Relaxed structures: BeCd2Te3

In BeCd2Te3, a fraction x of the Be atoms was replaced by Zn. Every composition used one cell of 12 atoms with 2 of these sites, and the atoms and the lattice relaxed.

BeCd2Te3 (Cmc21), relaxed in HSE06 (VASP):
{"group": "Cmc2_1", "cell": {"a": 13.215, "b": 7.64, "c": 7.192}, "sites": [["Be", "4a", 0, 0.3463, 0.0059], ["Cd", "8b", 0.1604, 0.1706, 0.5024], ["Te", "4a", 0, 0.3675, 0.6603], ["Te", "8b", 0.1498, 0.1864, 0.1094]]}

BeZnCd4Te6 (Cm), relaxed in HSE06 (VASP):
{"group": "Cm", "cell": {"a": 7.741, "b": 13.402, "c": 7.317, "beta": 90.03}, "sites": [["Be", "2a", 0.3387, 0, 0.0061], ["Cd", "4b", 0.1723, 0.1602, 0.5008], ["Cd", "4b", 0.3317, 0.3359, 0.0032], ["Te", "2a", 0.1321, 0.5, 0.1364], ["Te", "2a", 0.3488, 0, 0.6676], ["Te", "4b", 0.1851, 0.1495, 0.114], ["Te", "4b", 0.3246, 0.3409, 0.6156], ["Zn", "2a", 0.1531, 0.5, 0.502]]}

BeZnCd4Te6 (Cm), relaxed in PBEsol (GPAW):
{"group": "Cm", "cell": {"a": 7.642, "b": 13.225, "c": 7.233, "beta": 90.03}, "sites": [["Be", "2a", 0.3387, 0, 0.0058], ["Cd", "4b", 0.172, 0.1604, 0.5004], ["Cd", "4b", 0.3315, 0.3361, 0.0031], ["Te", "2a", 0.1338, 0.5, 0.1377], ["Te", "2a", 0.3491, 0, 0.6658], ["Te", "4b", 0.184, 0.1505, 0.1145], ["Te", "4b", 0.3246, 0.341, 0.6161], ["Zn", "2a", 0.154, 0.5, 0.5019]]}

ZnCd2Te3 (Cmc21), relaxed in HSE06 (VASP):
{"group": "Cmc2_1", "cell": {"a": 13.603, "b": 7.855, "c": 7.429}, "sites": [["Cd", "8b", 0.1639, 0.1693, 0.502], ["Te", "4a", 0, 0.3492, 0.643], ["Te", "8b", 0.159, 0.1747, 0.1197], ["Zn", "4a", 0, 0.3386, 0.0032]]}

ZnCd2Te3 (Cmc21), relaxed in PBEsol (GPAW):
{"group": "Cmc2_1", "cell": {"a": 13.401, "b": 7.74, "c": 7.331}, "sites": [["Cd", "8b", 0.1639, 0.1691, 0.5019], ["Te", "4a", 0, 0.3491, 0.6433], ["Te", "8b", 0.1589, 0.1749, 0.1198], ["Zn", "4a", 0, 0.3389, 0.003]]}
